Computed properties of Pb3CdS4 (Imm2)

The starting structure is that of PbS (Cmcm), with 1/4 of the Pb replaced by Cd in one ordered arrangement.

Method
HSE06: hybrid DFT (our DFT code), gave the structure
r2SCAN: meta-GGA DFT (our DFT code), relaxed for itself
HSE12+SOC: hybrid DFT (our DFT code), at the HSE06 geometry

Computing times, on virtual CPUs of a shared Intel Xeon server
Method | k-points | One run
HSE06 (our DFT code) | 6×6×6 | 2.5 min on 6 CPUs
r2SCAN (our DFT code) | 6×6×6 | 2 min on 1 CPU
r2SCAN+rVV10 (our DFT code) | 6×6×6 | 55 s on 1 CPU
HSE12+SOC (our DFT code) | 4×4×4 | 8.3 min on 6 CPUs
One run is the wall time to compute the 8-atom cell from scratch, at fixed geometry with those k-points, plus any analysis of its bands, orbitals and charges, which differs between methods. Semilocal runs correct the energies, forces and stresses of HSE12+SOC (our DFT code) for a coarse k-mesh, and a single run's time leaves them out.

The formation energy's elemental references include the S8 molecule. HSE12 is a refit of the screened hybrid HSE06, with more exact exchange.

Properties
Property | HSE06 | r2SCAN | HSE12+SOC
Band gap (eV) | 1.66 | 1.33 | 1.29
Formation energy (eV/atom) | −0.530 | −0.640 | n/a
Volume per atom (Å³) | 26.13 | 25.73 | n/a
Harmonic-mean electron mass (m_e) | n/a | n/a | 0.216
Harmonic-mean hole mass (m_e) | n/a | 0.28 | 0.26

In HSE06 the gap is indirect. PBEsol in our DFT code disagrees on the band gap, giving 0.76 eV. Local-orbital optB88-vdW in the program CP2K disagrees on the harmonic-mean electron mass, giving 0.307 m_e.

Stability
At 0 K, PBEsol in our DFT code finds almost no stiffness against one strain, though local-orbital optB88-vdW in the program CP2K finds no imaginary vibration at the zone centre.

Structure
The crystal is orthorhombic (Imm2). Its primitive cell in POSCAR format:
Pb3CdS4
1.0
-4.0353 0 0
-2.0177 4.149 -6.2423
-2.0177 -4.149 -6.2423
S Cd Pb
4 1 3
Direct
0.3727 0.1273 0.1273
0.6433 0.5783 0.1352
0.3305 0.6695 0.6695
0.6433 0.1352 0.5783
0.1652 0.3348 0.3348
0.8628 0.3892 0.8851
0.1195 0.8805 0.8805
0.8628 0.8851 0.3892

Cd has 5 S at 2.59 to 2.74 Å; Pb has 5 S at 2.63 to 3.08 Å.